Relaxed structures: SnO

In SnO, one O atom in 16 (site 2 of 2) was replaced by N or F. All runs used one cell of 32 atoms, in which the atoms and the lattice relaxed.

SnO (P212121), relaxed in PBEsol:
{"group": "P2_12_12_1", "cell": {"a": 4.892, "b": 5.44, "c": 11.443}, "sites": [["O", "4a", 0.0161, 0.0358, 0.3106], ["O", "4a", 0.1877, 0.6511, 0.9362], ["Sn", "4a", 0.1602, 0.9956, 0.4854], ["Sn", "4a", 0.2037, 0.6913, 0.7498]]}

SnO (P212121), relaxed in r2SCAN:
{"group": "P2_12_12_1", "cell": {"a": 4.979, "b": 5.516, "c": 11.445}, "sites": [["O", "4a", 0.0108, 0.0457, 0.3088], ["O", "4a", 0.1933, 0.6542, 0.9375], ["Sn", "4a", 0.1472, 0.0022, 0.4841], ["Sn", "4a", 0.2105, 0.6864, 0.7511]]}

N substituting for O (site 2 of 2) in SnO (P212121), 1 in 16, relaxed in PBEsol:
32
Lattice="-5.0104 5.1284 -0.0385 -5.0178 -5.1347 0.0435 5.0088 -0.0837 11.9519" pbc="T T T"
Sn -5.264 2.441 0.05
Sn -5.341 -2.72 0.14
O -1.43 -1.052 0.847
O -6.294 -0.963 0.854
O -4.865 -2.662 2.23
O -4.858 2.463 2.175
Sn -6.484 -1.451 2.902
Sn -1.471 -1.504 2.904
Sn -3.598 -4.048 3.102
Sn -3.603 1.084 3.077
O -5.222 -0.082 3.817
O -0.204 -0.093 3.79
O -3.641 -3.609 5.192
O -3.655 1.529 5.171
Sn 0.334 -0.196 5.848
Sn -4.66 -0.224 5.876
Sn -2.157 -2.476 6.13
Sn -2.168 2.681 6.054
O -6.154 0.905 6.775
O -1.137 0.957 6.761
O -2.707 2.595 8.104
O -2.676 -2.593 8.173
Sn -1.08 1.438 8.85
Sn -1.074 -3.794 8.909
Sn -3.942 -1.209 9.135
Sn 1.022 -1.175 9.062
O -2.329 0.071 9.732
O 2.655 -0.015 9.777
O 1.107 -1.638 11.135
N -3.813 -1.636 11.172
Sn -2.795 0.07 11.834
Sn 2.165 0.068 11.856

N substituting for O (site 2 of 2) in SnO (P212121), 1 in 16, relaxed in r2SCAN:
32
Lattice="-5.0601 5.1422 -0.0429 -5.0718 -5.1527 0.0512 5.0567 -0.0961 11.9484" pbc="T T T"
Sn -5.274 2.457 0.055
Sn -5.332 -2.724 0.154
O -1.422 -1.071 0.843
O -6.343 -0.996 0.841
O -4.893 2.477 2.189
O -4.894 -2.66 2.251
Sn -6.533 -1.465 2.889
Sn -1.465 -1.513 2.898
Sn -3.658 -4.07 3.119
Sn -3.668 1.075 3.085
O -5.3 -0.075 3.805
O -0.221 -0.085 3.781
O -3.698 -3.646 5.208
O -3.712 1.507 5.179
Sn 0.293 -0.189 5.841
Sn -4.757 -0.221 5.866
Sn -2.229 -2.501 6.142
Sn -2.239 2.668 6.058
O -1.167 0.971 6.748
O -6.234 0.919 6.765
O -2.754 2.58 8.112
O -2.729 -2.626 8.185
Sn -1.12 1.43 8.84
Sn -1.116 -3.812 8.904
Sn -3.974 -1.218 9.141
Sn 1.052 -1.188 9.076
O -2.345 0.045 9.714
O 2.696 -0.036 9.762
O 1.148 -1.64 11.149
N -3.854 -1.63 11.179
Sn -2.785 0.041 11.824
Sn 2.239 0.044 11.848

F substituting for O (site 2 of 2) in SnO (P212121), 1 in 16, relaxed in PBEsol:
32
Lattice="-4.8646 5.4175 0.087 -4.8567 -5.4097 0.056 4.7021 0.0295 11.4413" pbc="T T T"
Sn -5.631 -2.648 0.182
Sn -5.79 2.689 0.321
O -1.516 -0.793 0.767
O -6.358 -0.75 0.837
O -4.997 -2.572 2.202
O -5.072 2.792 2.278
Sn -3.491 -3.832 2.905
Sn -1.575 -1.079 2.919
Sn -6.404 -1.124 2.966
Sn -3.495 1.587 2.952
O -0.04 0.134 3.618
O -4.886 0.104 3.715
O -3.424 -3.528 5.014
O -3.435 1.863 5.09
Sn 0.696 -0.02 5.604
Sn -4.177 -0.027 5.692
Sn -1.704 -2.677 5.861
Sn -1.762 2.761 5.982
O -0.964 0.864 6.541
O -5.868 0.834 6.569
O -2.446 -2.824 7.847
O -2.436 2.549 7.989
Sn -3.94 -1.547 8.492
Sn -1.057 -4.298 8.623
Sn 0.883 -1.632 8.604
Sn -1.002 1.083 8.675
O 2.276 -0.127 9.289
O -2.557 -0.191 9.406
O 0.815 -1.817 10.77
F 0.776 3.59 10.985
Sn 1.53 0.137 11.264
Sn -3.248 0.266 11.356
